Crystal record: V2Al9Pb3 (P-3m1)

The starting structure is that of Mo2Zn9Ga3 (P-3m1), with Mo replaced by V, Zn replaced by Al, and Ga replaced by Pb.

VASP relaxed the atoms and the lattice in PBE, with PBE PAW potentials (Al, V_pv, Pb_d), a 520 eV cutoff, Gaussian smearing of 0.1 eV and 5×5×3 k-points along the computed cell's own vectors. The spins are collinear and spin–orbit coupling is left out, so no moment has an orbital part. An atom's moment is the part within a sphere round it, so the atoms' moments needn't add up to the cell's.

Computing times, on virtual CPUs of a shared server
Method | k-points | Work | Runs | Total CPU time
PBE (VASP) | 5×5×3 | 1 cell of 14 atoms, relaxed | 6 | 89 min
A total includes any relaxation, mostly from another method's geometry, and further runs for band edges, spin states, other properties or references, whose cells and meshes can differ.

A machine-learned potential finds that the relaxed structure, once disturbed, distorts and gains about 198 meV per atom or more. The PBE formation energy is against the pure elements, each relaxed by the same method, and has no fitted corrections. In a test on known compounds, such values lay typically 0.05 eV per atom from measured enthalpies, and over 0.18 in one case of ten.

The crystal is trigonal (P-3m1). Its 14-atom cell in extended XYZ format, in Å:
14
Lattice="5.6949 0 0 -2.8474 4.9319 0 0 0 10.5313" pbc="T T T"
Al -1.424 2.466 0
Al 1.424 2.466 0
Al 2.847 0 0
Al 1.389 0.802 2.351
Al 4.305 0.802 2.351
Al 2.847 3.328 2.351
Al 1.458 4.13 8.18
Al -1.458 4.13 8.18
Al 0 1.604 8.18
V 2.847 1.644 8.529
V 0 3.288 2.003
Pb -1.424 2.466 5.266
Pb 1.424 2.466 5.266
Pb 2.847 0 5.266

Spin moments in μB, in the same order of atoms:
PBE: 0.00 0.00 0.00 0.00 0.00 0.00 0.00 0.00 0.00 0.00 0.00 0.00 0.00 0.00

Property | Method and value
Net spin moment of the 14-atom cell | PBE gives 0.00 μB
Formation energy | PBE gives 0.202 eV/atom
Volume | PBE gives 21.13 Å³ per atom

In PBE the state given has no atom with a moment of 0.1 μB or more, and no gap or one of under 0.1 eV. Its spins started with sizes of 2.5 μB on V. The crystal was first relaxed from a start with parallel spins, and two other patterns of signs were then tried at that geometry. Both ended with much the same moments as the first. An order that wasn't tried may lie lower. The relaxation kept the symmetry of the atoms and their starting spins. Any distortions of under 0.02 Å were then averaged out.

As the formation energy is positive, the crystal is unstable against its elements in this method.